Orthorhombic Sn2BAs from first principles

Sn2BAs was modelled from Zr2BN (Cmcm) by replacing N by As, then replacing Zr by Sn.

Method
We optimised the atoms and lattice with plane-wave r2SCAN in our DFT code, keeping the symmetry. For comparison we relaxed it with PBEsol (our DFT code) and the machine-learned potential PET-OMAD-S.

Computing times, on virtual CPUs of a shared AMD EPYC server
Method | k-points | One run
r2SCAN (our DFT code) | 12×11×11 | 1.9 min on 2 CPUs
r2SCAN (GPAW) | 12×11×11 | not given
PBEsol (our DFT code) | 12×11×11 | 2.1 min on 1 CPU
SCAN+rVV10 (VASP) | 12×11×11 | not given
r2SCAN+SOC (our DFT code) | 12×11×11 | 92 s on 6 CPUs
HSE06 (our DFT code) | 10×9×9 | 45 s on 16 CPUs
PET-OMAD-S | n/a | under 1 s on 1 CPU
One run is the wall time to compute the 8-atom cell from scratch, at fixed geometry with those k-points, plus any analysis of its bands, orbitals and charges, which differs between methods.

An atom moved by 0.9 Å as the cell relaxed, so its bonds may not be those that it was built with. The cell's proportions changed by 44% as it relaxed. A machine-learned potential finds that this structure, once disturbed, distorts and gains at least 72 meV per atom. The density of states is a broadened average over interpolated bands, and can be 20% or more from the value at the Fermi level itself.

Properties
Formation energy (eV/atom): r2SCAN gives 0.413, PBEsol gives 0.270, PET-OMAD-S gives 0.265
Volume per atom (Å³): r2SCAN gives 20.63, PBEsol gives 19.78, PET-OMAD-S gives 19.76
Bulk modulus (GPa): PET-OMAD-S gives 65
Density of states at E_F (states/eV per atom): r2SCAN gives 0.41, PBEsol gives 0.44
Highest phonon at Γ (cm⁻¹): PBEsol gives 1160, PET-OMAD-S gives 1189

It has no band gap in r2SCAN, and the states at the Fermi level are mainly Sn p and As p. It has none in HSE06 either.

Stability
At 0 K, PBEsol finds almost no stiffness against one strain. In r2SCAN it is unstable against its elements.

Structure
data_Sn2BAs
_symmetry_space_group_name_H-M 'Cmcm'
_symmetry_Int_Tables_number 63
_cell_length_a 3.571
_cell_length_b 28.513
_cell_length_c 3.242
_cell_angle_alpha 90
_cell_angle_beta 90
_cell_angle_gamma 90
loop_
_atom_site_label
_atom_site_fract_x
_atom_site_fract_y
_atom_site_fract_z
B1 0 0.4927 0.25
As1 0 0.2306 0.75
Sn1 0 0.0652 0.75
Sn2 0 0.6466 0.25